ZrVPt2Si2 (Pmc21)

This crystal was derived from ZrTiPt2Si2 (Pmc21; itself made from ZrPtSi by substitution) by replacing Ti by V.

Structure relaxed by PBE in the program Quantum ESPRESSO. Relaxed separately: the machine-learned potential MACE-MPA-0.

Computing times, on virtual CPUs of a shared server
Method | k-points | One run
PBE (Quantum ESPRESSO) | 8×4×5 | 3.4 min on 16 CPUs
MACE-MPA-0 | n/a | under 1 s on 1 CPU
One run is the wall time to compute the 12-atom cell from scratch, at fixed geometry with those k-points, plus any analysis of its bands, orbitals and charges, which differs between methods.

The density of states is a broadened average over interpolated bands, and can be 20% or more from the value at the Fermi level itself. The spins were started parallel, and another order may lie lower.

{"space_group": "Pmc21 (No. 26)", "abc_angstrom": [3.865, 7.42, 6.468], "angles": [90, 90, 90], "sites": [["Si", "2a", 0, 0.1149, 0.2351], ["Si", "2b", 0.5, 0.6377, 0.2613], ["V", "2b", 0.5, 0.0771, 0.5282], ["Zr", "2a", 0, 0.4195, 0.4721], ["Pt", "2a", 0, 0.1834, 0.8536], ["Pt", "2b", 0.5, 0.3113, 0.1498]]}

At 0 K, MACE-MPA-0 finds no imaginary vibration in a supercell of 48 atoms.

Property | Method and value
Formation energy (eV/atom) | PBE gives −0.881, MACE-MPA-0 gives −0.884
Spin moment per atom (μB) | PBE gives 0.15
Volume per atom (Å³) | PBE gives 15.46, MACE-MPA-0 gives 15.40
Bulk modulus (GPa) | MACE-MPA-0 gives 193
Density of states within 0.4 eV of E_F (states/eV per atom) | PBE gives 0.50

It has no band gap in PBE.